Computed properties of Ba2SrCa7Cd2 (I4mm)

Ba2SrCa7Cd2 was derived from BaCa4Mg (P4/mmm) by replacing 12.5% of the Ca by Sr in an ordered pattern, then replacing Mg by Cd.

We optimised the atoms and lattice with plane-wave r2SCAN in our DFT code, keeping the symmetry. For comparison we relaxed it with the hybrid HSE06 (our DFT code), PBEsol (our DFT code) and the hybrid HSEsol+SOC (our DFT code).

Computing times, on virtual CPUs of a shared AMD EPYC server
Method | k-points | One run
r2SCAN (our DFT code) | 5×5×5 | 4.2 min on 1 CPU
PBEsol (our DFT code) | 5×5×5 | 97 s on 1 CPU
r2SCAN+SOC (our DFT code) | 5×5×5 | 3.5 min on 4 CPUs
HSEsol+SOC (our DFT code) | 5×5×5 | 9.8 min on 16 CPUs
HSE06 (our DFT code) | 5×5×5 | 2.5 min on 16 CPUs
One run is the wall time to compute the 12-atom cell from scratch, at fixed geometry with those k-points, plus any analysis of its bands, orbitals and charges, which differs between methods.

HSE06 tends to make a metal's bands too wide and its moments too large, so a GGA is often nearer to measurement. HSEsol+SOC tends to make a metal's bands too wide and its moments too large, so a GGA is often nearer to measurement. HSEsol is HSE06's screened hybrid on PBEsol in place of PBE. The density of states is a broadened average over interpolated bands, and can be 20% or more from the value at the Fermi level itself.

The crystal is tetragonal (I4mm). Its primitive cell in fractional coordinates:
a, b, c = 5.715, 5.715, 16.027 Å; α, β, γ = 100.27°, 100.27°, 90°
Cd 0.2546 0.7546 0.5092
Cd 0.7546 0.2546 0.5092
Sr 0.1919 0.1919 0.3838
Ca 0.6937 0.6937 0.3875
Ca 0.3097 0.3097 0.6194
Ca 0.8089 0.8089 0.6177
Ca 0.1003 0.6003 0.2007
Ca 0.6003 0.1003 0.2007
Ca 0.3953 0.8953 0.7906
Ca 0.8953 0.3953 0.7906
Ba 0.9971 0.9971 0.9943
Ba 0.4983 0.4983 0.9965

Property | r2SCAN | HSE06 | PBEsol | HSEsol+SOC
Formation energy (eV/atom) | −0.097 | −0.086 | −0.092 | n/a
Volume per atom (Å³) | 42.21 | 43.15 | 39.54 | 41.34
Bulk modulus (GPa) | n/a | n/a | 18 | n/a
Density of states within 0.4 eV of E_F (states/eV per atom) | 1.05 | 0.86 | 1.17 | 0.85
Shear modulus (GPa) | n/a | n/a | 10 | n/a
Debye temperature from elasticity (K) | n/a | n/a | 174 | n/a

It has no band gap in r2SCAN. It has none in HSEsol+SOC or HSE06 either. Local-orbital BLYP in the program SIESTA has no result, as it relaxes the parent to another structure.

At 0 K, r2SCAN finds no imaginary vibration at the zone centre.